Computed properties of CeCuPb (P63/mmc)

The starting structure is a calculated one from the Open Quantum Materials Database.

Structure relaxed by PBEsol in the program VASP. Relaxed separately: the hybrid HSE06 (our DFT code) and the machine-learned potential SevenNet-0.

Computing times, on virtual CPUs of a shared AMD EPYC server
Method | k-points | One run
PBEsol (VASP) | 9×9×5 | not given
TASK (VASP) | 9×9×5 | not given
r2SCAN (our DFT code) | 9×9×5 | 91 s on 2 CPUs
HSE06 (our DFT code) | 7×7×4 | 3.4 min on 16 CPUs
SevenNet-0 | n/a | under 1 s on 1 CPU
One run is the wall time to compute the 6-atom cell from scratch, at fixed geometry with those k-points, plus any analysis of its bands, orbitals and charges, which differs between methods.

A machine-learned potential finds that this structure, once disturbed, distorts and gains at least 18 meV per atom. PBEsol: Without U the 4f levels lie too near the Fermi level. HSE06: An open 4f shell can settle in one of several states, which need not be the lowest. HSE06 tends to make a metal's bands too wide and its moments too large, so a GGA is often nearer to measurement. Bulk CeCuPb was computed with parallel spins. At its relaxed geometry under PBEsol, the lower of two antiparallel starts ends within 15 meV per magnetic atom, so the true order is left open.

The crystal is hexagonal (P63/mmc). Its primitive cell in extended XYZ format, in Å:
6
Lattice="4.624 0 0 -2.312 4.0045 0 0 0 7.4376" pbc="T T T"
Cu 0 2.67 1.859
Cu 2.312 1.335 5.578
Ce 0 0 0
Ce 0 0 3.719
Pb 0 2.67 5.578
Pb 2.312 1.335 1.859

Property | Method and value
Formation energy (eV/atom) | PBEsol gives −0.231, HSE06 gives −0.804, SevenNet-0 gives −0.272
Spin moment per atom (μB) | PBEsol gives 0.31, HSE06 gives 0.35
Volume per atom (Å³) | PBEsol gives 22.95, HSE06 gives 25.27, SevenNet-0 gives 24.39
Bulk modulus (GPa) | SevenNet-0 gives 52

It has no band gap in PBEsol, and the states at the Fermi level are mainly Ce f. It has none in HSE06 either. Local-orbital PBEsol in the program CP2K has no result, as it didn't converge within the allowed steps.

At 0 K, SevenNet-0 finds it unstable, with imaginary vibration at the zone centre (down to 58i cm⁻¹).